Al4HfTaC5 (R3m)

This crystal was built from Al4HfZrC5 (R3m; itself made from Al4Hf2C5 by substitution) by replacing Zr by Ta.

How was it computed?
We optimised the atoms and lattice with plane-wave PBEsol in VASP, keeping the symmetry. For comparison we relaxed it with the machine-learned potential MACE-MPA-0.

Computing times, on virtual CPUs of a shared server
Method | k-points | One run
PBEsol (VASP) | 10×10×10 | 4.2 min on 2 CPUs
revTPSS (VASP) | 10×10×10 | 10 min on 4 CPUs
MACE-MPA-0 | n/a | under 1 s on 1 CPU
One run is the wall time to compute the 11-atom cell from scratch, at fixed geometry with those k-points, plus any analysis of its bands, orbitals and charges, which differs between methods.

The density of states is a broadened average over interpolated bands, and can be 20% or more from the value at the Fermi level itself. The formation energy's elemental references include diamond-cubic C.

Where are the atoms?
The crystal is trigonal (R3m). Its primitive cell in extended XYZ format, in Å:
11
Lattice="1.6379 2.837 0 -1.6379 2.837 0 -1.6379 0.9457 13.4901" pbc="T T T"
C -1.638 2.837 10.842
C 0 3.783 2.616
C -1.638 2.837 0.058
C -1.638 2.837 5.466
C 0 3.783 7.994
Al 0 3.783 9.935
Al -1.638 2.837 7.68
Al 0 3.783 5.821
Al -1.638 2.837 3.547
Ta 0 1.891 1.268
Hf -1.638 4.728 12.223

What is known of its stability?
At 0 K, MACE-MPA-0 finds no imaginary vibration in a supercell of 44 atoms.

What does the calculation predict?
Formation energy (eV/atom): PBEsol gives −0.358, MACE-MPA-0 gives −0.371
Volume per atom (Å³): PBEsol gives 11.40, MACE-MPA-0 gives 11.64
Bulk modulus (GPa): MACE-MPA-0 gives 219
Density of states within 0.4 eV of E_F (states/eV per atom): PBEsol gives 0.18

It has no band gap in PBEsol, and the states at the Fermi level are mainly Ta d and C p.